Computed properties of RbNb2O5 (Cmmm)

RbNb2O5 was built from NaV2O5 (Pmmn) by replacing Na by Rb, then replacing V by Nb.

The geometry is from r2SCAN (VASP, 520 eV cutoff) under symmetry constraints. Values from the machine-learned potential SevenNet-0 follow a separate relaxation.

Computing times, on virtual CPUs of a shared Intel Xeon server
Method | k-points | One run
r2SCAN (VASP) | 8×3×5 | 2.7 min on 8 CPUs
SevenNet-0 | n/a | under 1 s on 1 CPU
One run is the wall time to compute the 16-atom cell from scratch, at fixed geometry with those k-points, plus any analysis of its bands, orbitals and charges, which differs between methods.

The cell's proportions changed by 74% as it relaxed. A machine-learned potential finds that this structure, once disturbed, distorts and gains at least 12 meV per atom. The density of states is a broadened average over interpolated bands, and can be 20% or more from the value at the Fermi level itself. A review of the runs doubts the band gap, as a missing or small moment may come from starting with too little spin, or none.

Property | Method and value
Formation energy (eV/atom) | r2SCAN gives −2.763
Volume per atom (Å³) | r2SCAN gives 12.76, SevenNet-0 gives 13.38
Density of states within 0.4 eV of E_F (states/eV per atom) | r2SCAN gives 0.21

It has no band gap in r2SCAN, and the states at the Fermi level are mainly Nb d.

At 0 K, SevenNet-0 finds it unstable, with imaginary vibration at the zone centre (down to 118i cm⁻¹).

data_RbNb2O5
_symmetry_space_group_name_H-M 'Cmmm'
_symmetry_Int_Tables_number 65
_cell_length_a 4.143
_cell_length_b 12.529
_cell_length_c 3.932
_cell_angle_alpha 90
_cell_angle_beta 90
_cell_angle_gamma 90
loop_
_atom_site_label
_atom_site_fract_x
_atom_site_fract_y
_atom_site_fract_z
O1 0 0.5 0
O2 0 0.1694 0
O3 0 0.3402 0.5
Rb1 0 0 0.5
Nb1 0 0.3407 0